Crystal record: PtNi3Sn4 (R3m)

This crystal was derived from CoNi3Si4 (R3; itself made from NiSi by substitution) by replacing Si by Sn, then replacing Co by Pt.

How was it computed?
We optimised the atoms and lattice with plane-wave PBE in GPAW, keeping the symmetry. For comparison we relaxed it with the machine-learned potential PET-OMat-S and LDA (VASP).

Computing times, on virtual CPUs of a shared server
Method | k-points | One run
PBE (GPAW) | 7×7×7 | 1.9 min on 6 CPUs
LDA (VASP) | 7×7×7 | not given
r2SCAN (VASP) | 7×7×7 | not given
PET-OMat-S | n/a | under 1 s on 1 CPU
One run is the wall time to compute the 8-atom cell from scratch, at fixed geometry with those k-points, plus any analysis of its bands, orbitals and charges, which differs between methods.

An atom moved by 1.0 Å as the cell relaxed, so its bonds may not be those that it was built with. The cell's proportions changed by 34% as it relaxed. A machine-learned potential finds that this structure, once disturbed, distorts and gains at least 69 meV per atom. The density of states is a broadened average over interpolated bands, and can be 20% or more from the value at the Fermi level itself. The properties listed below are for a state with no moment on Ni.

Where are the atoms?
data_PtNi3Sn4
_symmetry_space_group_name_H-M 'R3m'
_symmetry_Int_Tables_number 160
_cell_length_a 8.146
_cell_length_b 8.146
_cell_length_c 7.434
_cell_angle_alpha 90
_cell_angle_beta 90
_cell_angle_gamma 120
loop_
_atom_site_label
_atom_site_fract_x
_atom_site_fract_y
_atom_site_fract_z
Sn1 0.0577 0.5289 0.2554
Sn2 0 0 0.2357
Pt1 0 0 0.86
Ni1 0.1649 0.3298 0.046

What is known of its stability?
At 0 K, PET-OMat-S finds it unstable, with imaginary vibration at the zone centre (down to 79i cm⁻¹).

What does the calculation predict?
Formation energy (eV/atom): PBE gives −0.174, PET-OMat-S gives −0.161, LDA gives −0.232
Volume per atom (Å³): PBE gives 17.80, PET-OMat-S gives 17.86, LDA gives 16.65
Density of states at E_F (states/eV per atom): PBE gives 0.39, LDA gives 0.35

It has no band gap in PBE.